Relaxed structures: WSe2

Biaxial strain was applied to WSe2 in the (0001) plane. Positive strain is tensile. The atoms and the rest of the lattice relaxed, so that the only stress is the imposed one.

WSe2 (P63/mmc), +0.75% biaxial strain in the (0001) plane, relaxed in r2SCAN+D3(BJ) (VASP):
{"group": "P6_3/mmc", "cell": {"a": 3.324, "c": 13.033}, "sites": [["Se", "4f", "1/3", "2/3", 0.6229], ["W", "2c", "1/3", "2/3", 0.25]]}

WSe2 (P63/mmc), +1.5% biaxial strain in the (0001) plane, relaxed in r2SCAN+D3(BJ) (VASP):
{"group": "P6_3/mmc", "cell": {"a": 3.349, "c": 12.993}, "sites": [["Se", "4f", "1/3", "2/3", 0.6232], ["W", "2c", "1/3", "2/3", 0.25]]}

WSe2 (P63/mmc), +2.25% biaxial strain in the (0001) plane, relaxed in r2SCAN+D3(BJ) (VASP):
{"group": "P6_3/mmc", "cell": {"a": 3.373, "c": 12.954}, "sites": [["Se", "4f", "1/3", "2/3", 0.6234], ["W", "2c", "1/3", "2/3", 0.25]]}

WSe2 (P63/mmc), +2.25% biaxial strain in the (0001) plane, relaxed in rev-vdW-DF2 (Quantum ESPRESSO):
{"group": "P6_3/mmc", "cell": {"a": 3.376, "c": 12.978}, "sites": [["Se", "4f", "1/3", "2/3", 0.6223], ["W", "2c", "1/3", "2/3", 0.25]]}

WSe2 (P63/mmc), +2.25% biaxial strain in the (0001) plane, other dimensions held, relaxed in r2SCAN+D3(BJ) (VASP):
{"group": "P6_3/mmc", "cell": {"a": 3.373, "c": 13.074}, "sites": [["Se", "4f", "1/3", "2/3", 0.6245], ["W", "2c", "1/3", "2/3", 0.25]]}

WSe2 (P63/mmc), +2.25% biaxial strain in the (0001) plane, other dimensions held, relaxed in rev-vdW-DF2 (Quantum ESPRESSO):
{"group": "P6_3/mmc", "cell": {"a": 3.376, "c": 13.11}, "sites": [["Se", "4f", "1/3", "2/3", 0.6235], ["W", "2c", "1/3", "2/3", 0.25]]}
